Relaxed structures: Ca2NbPt3Ge4

One point defect at a time was put into Ca2NbPt3Ge4: Ge vacancy (site 1 of 3); Pt-on-Ge antisite (site 2 of 3); H interstitial. The perfect cell has 30 atoms. Its lattice was held, and the atoms relaxed.

Ca2NbPt3Ge4 (P-4m2), relaxed in r2SCAN:
{"group": "P-4m2", "cell": {"a": 4.185, "c": 10.942}, "sites": [["Ca", "2g", 0, 0.5, 0.2559], ["Ge", "1c", 0.5, 0.5, 0.5], ["Ge", "1d", 0, 0, 0.5], ["Ge", "2g", 0, 0.5, 0.8565], ["Nb", "1a", 0, 0, 0], ["Pt", "1b", 0.5, 0.5, 0], ["Pt", "2g", 0, 0.5, 0.6267]]}

Ca2NbPt3Ge4 (P-4m2), relaxed in PBEsol:
{"group": "P-4m2", "cell": {"a": 4.148, "c": 10.949}, "sites": [["Ca", "2g", 0, 0.5, 0.254], ["Ge", "1c", 0.5, 0.5, 0.5], ["Ge", "1d", 0, 0, 0.5], ["Ge", "2g", 0, 0.5, 0.8563], ["Nb", "1a", 0, 0, 0], ["Pt", "1b", 0.5, 0.5, 0], ["Pt", "2g", 0, 0.5, 0.6287]]}

A neutral Ge vacancy (site 1 of 3) in Ca2NbPt3Ge4 (P-4m2), 30-atom cell, relaxed in r2SCAN:
{"group": "C222", "cell": {"a": 5.918, "b": 17.754, "c": 10.942}, "sites": [["Ca", "4k", 0.25, 0.25, 0.2591], ["Ca", "8l", 0.2489, 0.0835, 0.7406], ["Ge", "2d", 0, 0, 0.5], ["Ge", "4h", 0, 0.1664, 0.5], ["Ge", "4h", 0, 0.342, 0.5], ["Ge", "4k", 0.25, 0.25, 0.8543], ["Ge", "8l", 0.245, 0.4178, 0.1432], ["Nb", "2a", 0, 0, 0], ["Nb", "4g", 0, 0.3327, 0], ["Pt", "2b", 0, 0.5, 0], ["Pt", "4g", 0, 0.1659, 0], ["Pt", "4k", 0.25, 0.25, 0.6222], ["Pt", "8l", 0.2466, 0.0812, 0.3714]]}

A neutral Ge vacancy (site 1 of 3) in Ca2NbPt3Ge4 (P-4m2), 30-atom cell, relaxed in PBEsol:
{"group": "C222", "cell": {"a": 5.867, "b": 17.601, "c": 10.949}, "sites": [["Ca", "4k", 0.25, 0.25, 0.2579], ["Ca", "8l", 0.2479, 0.0836, 0.7426], ["Ge", "2d", 0, 0, 0.5], ["Ge", "4h", 0, 0.1657, 0.5], ["Ge", "4h", 0, 0.3416, 0.5], ["Ge", "4k", 0.25, 0.25, 0.8538], ["Ge", "8l", 0.2445, 0.4178, 0.1437], ["Nb", "2a", 0, 0, 0], ["Nb", "4g", 0, 0.3326, 0], ["Pt", "2b", 0, 0.5, 0], ["Pt", "4g", 0, 0.1658, 0], ["Pt", "4k", 0.25, 0.25, 0.6238], ["Pt", "8l", 0.2488, 0.0805, 0.3703]]}

A neutral Pt-on-Ge antisite (site 2 of 3) in Ca2NbPt3Ge4 (P-4m2), 30-atom cell, relaxed in r2SCAN:
{"group": "C222", "cell": {"a": 5.918, "b": 17.754, "c": 10.942}, "sites": [["Ca", "4k", 0.25, 0.25, 0.2582], ["Ca", "8l", 0.2399, 0.0825, 0.7423], ["Ge", "2c", 0, 0.5, 0.5], ["Ge", "4h", 0, 0.1545, 0.5], ["Ge", "4h", 0, 0.3321, 0.5], ["Ge", "4k", 0.25, 0.25, 0.8518], ["Ge", "8l", 0.2445, 0.416, 0.1394], ["Nb", "2a", 0, 0, 0], ["Nb", "4g", 0, 0.3305, 0], ["Pt", "2b", 0, 0.5, 0], ["Pt", "2d", 0, 0, 0.5], ["Pt", "4g", 0, 0.1668, 0], ["Pt", "4k", 0.25, 0.25, 0.6197], ["Pt", "8l", 0.2229, 0.4142, 0.3624]]}

A neutral Pt-on-Ge antisite (site 2 of 3) in Ca2NbPt3Ge4 (P-4m2), 30-atom cell, relaxed in PBEsol:
{"group": "C222", "cell": {"a": 5.867, "b": 17.601, "c": 10.949}, "sites": [["Ca", "4k", 0.25, 0.25, 0.2559], ["Ca", "8l", 0.2394, 0.0823, 0.7436], ["Ge", "2c", 0, 0.5, 0.5], ["Ge", "4h", 0, 0.155, 0.5], ["Ge", "4h", 0, 0.3319, 0.5], ["Ge", "4k", 0.25, 0.25, 0.8519], ["Ge", "8l", 0.2445, 0.4161, 0.1399], ["Nb", "2a", 0, 0, 0], ["Nb", "4g", 0, 0.3306, 0], ["Pt", "2b", 0, 0.5, 0], ["Pt", "2d", 0, 0, 0.5], ["Pt", "4g", 0, 0.1667, 0], ["Pt", "4k", 0.25, 0.25, 0.6222], ["Pt", "8l", 0.2238, 0.4142, 0.3616]]}

A neutral H interstitial in Ca2NbPt3Ge4 (P-4m2), 30-atom cell, relaxed in r2SCAN:
31
Lattice="-4.1846 4.1846 0 -4.1846 -8.3691 0 0 0 10.9417" pbc="T T T"
Nb -4.184 -8.345 0.009
Nb -4.178 -4.125 0.039
Pt -6.296 -2.068 0.009
Pt -2.071 -2.067 0.008
Nb -4.191 -0.011 0.039
Ge -6.274 -4.165 1.588
Ge -2.092 -4.16 1.602
Ge -2.094 0.029 1.587
Ca -4.188 -6.233 2.845
Ca -4.184 -2.068 2.839
Ca -4.181 2.097 2.845
Pt -6.305 -4.151 4.1
Pt -2.092 -4.161 4.112
Pt -2.063 0.015 4.1
Ge -4.184 -8.345 5.532
Ge -6.276 -6.253 5.472
Ge -4.199 -4.152 5.481
Ge -6.288 -2.066 5.493
Ge -2.08 -2.071 5.492
Ge -4.169 0.015 5.48
Pt -4.197 -6.229 6.882
Pt -4.184 -2.068 6.867
Pt -4.171 2.092 6.881
Ca -2.092 -4.161 8.145
Ca -6.268 -4.143 8.151
Ca -2.1 0.007 8.151
H -4.184 -8.354 9.176
Ge -4.194 -6.168 9.381
Ge -4.184 -2.068 9.381
Ge -4.174 2.03 9.379
Pt -6.277 -6.252 10.939

A neutral H interstitial in Ca2NbPt3Ge4 (P-4m2), 30-atom cell, relaxed in PBEsol:
31
Lattice="-4.1484 4.1484 0 -4.1485 -8.2969 0 0 0 10.9493" pbc="T T T"
Nb -4.148 -8.273 0.016
Pt -6.222 -6.199 0.002
Nb -4.141 -4.098 0.037
Pt -6.236 -2.05 0.01
Pt -2.06 -2.051 0.01
Nb -4.154 -0.004 0.037
Ge -6.22 -4.128 1.593
Ge -2.074 -4.125 1.603
Ge -2.076 0.026 1.593
Ca -4.152 -6.181 2.827
Ca -4.148 -2.051 2.821
Ca -4.144 2.079 2.827
Pt -6.25 -4.114 4.083
Pt -2.074 -4.125 4.09
Pt -2.046 0.013 4.083
Ge -4.148 -8.273 5.534
Ge -6.222 -6.199 5.476
Ge -4.161 -4.116 5.482
Ge -2.062 -2.055 5.498
Ge -6.234 -2.046 5.498
Ge -4.134 0.015 5.482
Pt -4.161 -6.176 6.908
Pt -4.148 -2.051 6.896
Pt -4.135 2.074 6.908
Ca -6.205 -4.109 8.17
Ca -2.074 -4.125 8.17
Ca -2.091 0.008 8.17
H -4.148 -8.272 9.175
Ge -4.157 -6.13 9.385
Ge -4.148 -2.051 9.388
Ge -4.139 2.03 9.386
